Relaxed structures: VSiC2

One point defect at a time was put into VSiC2: C vacancy (next to 3 Si and 1 V); Si-on-C antisite (next to 3 Si and 1 V). The perfect cell has 32 atoms. Its lattice was held, and the atoms relaxed.

A neutral C vacancy (next to 3 Si and 1 V) in VSiC2 (P63mc), 32-atom cell, relaxed in PBEsol (GPAW):
{"group": "P3m1", "cell": {"a": 6.208, "c": 10.463}, "sites": [["C", "1a", 0, 0, 0.9953], ["C", "1b", "1/3", "2/3", 0.7512], ["C", "1c", "2/3", "1/3", 0.2489], ["C", "3d", 0.0002, 0.5001, 0.9947], ["C", "3d", 0.1625, 0.325, 0.2646], ["C", "3d", 0.3252, 0.1626, 0.7521], ["C", "3d", 0.5022, 0.0043, 0.4906], ["Si", "1b", "1/3", "2/3", 0.94], ["Si", "1c", "2/3", "1/3", 0.4354], ["Si", "3d", 0.1613, 0.3225, 0.4522], ["Si", "3d", 0.3313, 0.1657, 0.9381], ["V", "1a", 0, 0, 0.1894], ["V", "1a", 0, 0, 0.6578], ["V", "3d", 0.0082, 0.5041, 0.1898], ["V", "3d", 0.5021, 0.0043, 0.6834]]}

A neutral Si-on-C antisite (next to 3 Si and 1 V) in VSiC2 (P63mc), 32-atom cell, relaxed in PBEsol (GPAW):
{"group": "P3m1", "cell": {"a": 6.208, "c": 10.463}, "sites": [["C", "1a", 0, 0, 0.9785], ["C", "1b", "1/3", "2/3", 0.7527], ["C", "1c", "2/3", "1/3", 0.2452], ["C", "3d", 0.0038, 0.5019, 0.996], ["C", "3d", 0.1609, 0.3217, 0.2511], ["C", "3d", 0.3634, 0.1817, 0.7598], ["C", "3d", 0.5018, 0.0036, 0.4822], ["Si", "1a", 0, 0, 0.5474], ["Si", "1b", "1/3", "2/3", 0.9366], ["Si", "1c", "2/3", "1/3", 0.4306], ["Si", "3d", 0.1742, 0.3484, 0.429], ["Si", "3d", 0.3467, 0.1734, 0.9429], ["V", "1a", 0, 0, 0.1712], ["V", "1a", 0, 0, 0.771], ["V", "3d", 0, 0.5, 0.6783], ["V", "3d", 0.0053, 0.5026, 0.1857]]}
